LaTh2Ir3Cd3 (Amm2)

LaTh2Ir3Cd3 was built from ThIrGa (P-62m) by replacing Ga by Cd, then replacing 33.3% of the Th by La in an ordered pattern.

We optimised the atoms and lattice with plane-wave r2SCAN in our DFT code, keeping the symmetry. For comparison we relaxed it with PBEsol (our DFT code) and the machine-learned potential PET-OMat-S.

Computing times, on virtual CPUs of a shared Intel Xeon (Granite Rapids) server
Method | k-points | One run
r2SCAN (our DFT code) | 5×5×8 | 3.5 min on 2 CPUs
r2SCAN (VASP) | 5×5×8 | not given
PBEsol (our DFT code) | 5×5×8 | 3.8 min on 1 CPU
TPSS (VASP) | 5×5×8 | not given
PET-OMat-S | n/a | under 1 s on 1 CPU
One run is the wall time to compute the 9-atom cell from scratch, at fixed geometry with those k-points, plus any analysis of its bands, orbitals and charges, which differs between methods.

The density of states is a broadened average over interpolated bands, and can be 20% or more from the value at the Fermi level itself.

data_LaTh2Ir3Cd3
_symmetry_space_group_name_H-M 'Amm2'
_symmetry_Int_Tables_number 38
_cell_length_a 4.072
_cell_length_b 13.317
_cell_length_c 7.513
_cell_angle_alpha 90
_cell_angle_beta 90
_cell_angle_gamma 90
loop_
_atom_site_label
_atom_site_fract_x
_atom_site_fract_y
_atom_site_fract_z
Cd1 0 0 0.2555
Cd2 0 0.381 0.374
Ir1 0 0.1776 0.4911
Ir2 0.5 0 0.0122
La1 0.5 0 0.5917
Th1 0.5 0.2034 0.2053

At 0 K, PET-OMat-S finds no imaginary vibration in a supercell of 18 atoms. Its r2SCAN energy of mixing from ThIrCd and LaIrCd in the P-62m structure is −12 meV/atom.

Method | Formation energy (eV/atom) | Volume per atom (Å³) | Bulk modulus (GPa) | Density of states within 0.4 eV of E_F (states/eV per atom)
r2SCAN | −0.651 | 22.63 | n/a | 0.62
PBEsol | −0.550 | 21.92 | n/a | 0.65
PET-OMat-S | −0.600 | 22.98 | 108 | n/a

It has no band gap in r2SCAN.